Computed properties of Hf4Zr8Ag3Au (I4/mmm)

Hf4Zr8Ag3Au was derived from HfZr2Ag (P4/mmm) by replacing 25% of the Ag by Au in an ordered pattern.

How was it computed?
r2SCAN: meta-GGA DFT (VASP), gave the structure
PBEsol: plane-wave DFT (GPAW), relaxed for itself
SevenNet-l3i5: machine-learned potential, relaxed for itself

Computing times, on virtual CPUs of a shared Intel Xeon server
Method | k-points | One run
r2SCAN (VASP) | 5×5×5 | not given
r2SCAN (GPAW) | 5×5×5 | 45 min on 8 CPUs
PBEsol (GPAW) | 5×5×5 | 6.3 min on 8 CPUs
SCAN+rVV10 (VASP) | 5×5×5 | not given
SevenNet-l3i5 | n/a | under 1 s on 1 CPU
One run is the wall time to compute the 16-atom cell from scratch, at fixed geometry with those k-points, plus any analysis of its bands, orbitals and charges, which differs between methods.

The density of states is a broadened average over interpolated bands, and can be 20% or more from the value at the Fermi level itself.

What does the calculation predict?
Property | r2SCAN | PBEsol | SevenNet-l3i5
Formation energy (eV/atom) | −0.146 | −0.166 | −0.155
Volume per atom (Å³) | 21.31 | 20.60 | 21.62
Bulk modulus (GPa) | n/a | n/a | 101
Density of states within 0.4 eV of E_F (states/eV per atom) | 0.82 | 0.83 | n/a

It has no band gap in r2SCAN.

What is known of its stability?
At 0 K, SevenNet-l3i5 finds no imaginary vibration in a supercell of 64 atoms.

Where are the atoms?
The crystal is tetragonal (I4/mmm). Its primitive cell in extended XYZ format, in Å:
16
Lattice="0 4.521 4.521 0 4.521 -4.521 -8.3428 0 4.521" pbc="T T T"
Zr -2.168 4.521 -2.269
Zr -2.168 2.252 0
Zr -2.168 6.79 0
Zr -2.168 4.521 2.269
Zr -6.174 4.521 6.773
Zr -6.174 6.773 4.521
Zr -6.174 2.269 4.521
Zr -6.174 4.521 2.269
Au -4.171 4.521 4.521
Ag -4.171 6.781 2.26
Ag -4.171 2.26 2.26
Ag -4.171 4.521 0
Hf -8.324 4.521 0
Hf 0 2.26 -2.26
Hf 0 2.26 2.26
Hf -0.019 4.521 0